Trigonal Ru2Co4Ag from first principles

This crystal was derived from Ru2Co4Cu (R3m; itself made from Co by substitution) by replacing Cu by Ag.

Structure relaxed by PBEsol in the program VASP. Also run on that structure: r2SCAN (VASP). Relaxed separately: the machine-learned potential MACE-MPA-0.

Computing times, on virtual CPUs of a shared Intel Xeon server
Method | k-points | One run
PBEsol (VASP) | 15×15×15 | not given
r2SCAN (VASP) | 15×15×15 | not given
MACE-MPA-0 | n/a | under 1 s on 1 CPU
PBEsol+DMFT (w2dynamics) | 14×14×14 | 18 min on 16 CPUs
One run is the wall time to compute the 7-atom cell from scratch, at fixed geometry with those k-points, plus any analysis of its bands, orbitals and charges, which differs between methods. DMFT's k-points and times are for primitive cells, which can have fewer atoms, and one run covers its bands and all the iterations of its loop.

The density of states is a broadened average over interpolated bands, and can be 20% or more from the value at the Fermi level itself. The spins were started parallel, and another order may lie lower.

The crystal is trigonal (R3m). Its primitive cell in POSCAR format:
Ru2Co4Ag
1.0
2.5971 0 0
-1.2985 -2.2491 0
0 1.4994 -14.7019
Co Ag Ru
4 1 2
Direct
0.001 0.002 0.0029
0.4284 0.8567 0.2851
0.1391 0.2782 0.4172
0.292 0.5839 0.8759
0.5734 0.1468 0.7202
0.7152 0.4304 0.1456
0.851 0.702 0.553

Property | Method and value
Formation energy (eV/atom) | PBEsol gives 0.275, MACE-MPA-0 gives 0.258
Spin moment per atom (μB) | PBEsol gives 0.86, r2SCAN gives 1.29
Volume per atom (Å³) | PBEsol gives 12.27, MACE-MPA-0 gives 12.92
Bulk modulus (GPa) | MACE-MPA-0 gives 192
Density of states at E_F (states/eV per atom) | PBEsol gives 1.32, r2SCAN gives 0.87

It has no band gap in PBEsol, and the states at the Fermi level are mainly Co d and Ru d. In Quantum ESPRESSO, PBEsol gives a spin moment per atom of 0.94 μB. Dynamical mean-field theory (PBEsol+DMFT in w2dynamics; U = 7.3 eV and J = 0.88 eV on Co d; U = 4.7 eV and J = 0.62 eV on Ru d) describes the paramagnet at 600 K. Such results depend on U and J. The paramagnet is a metal whose quasiparticles are damped, so its mass enhancement is rough. It has a mass enhancement of 2.1 and unscreened d moments of up to 1.0 μB.

At 0 K, MACE-MPA-0 finds no imaginary vibration at the zone centre. In PBEsol it is unstable against its elements.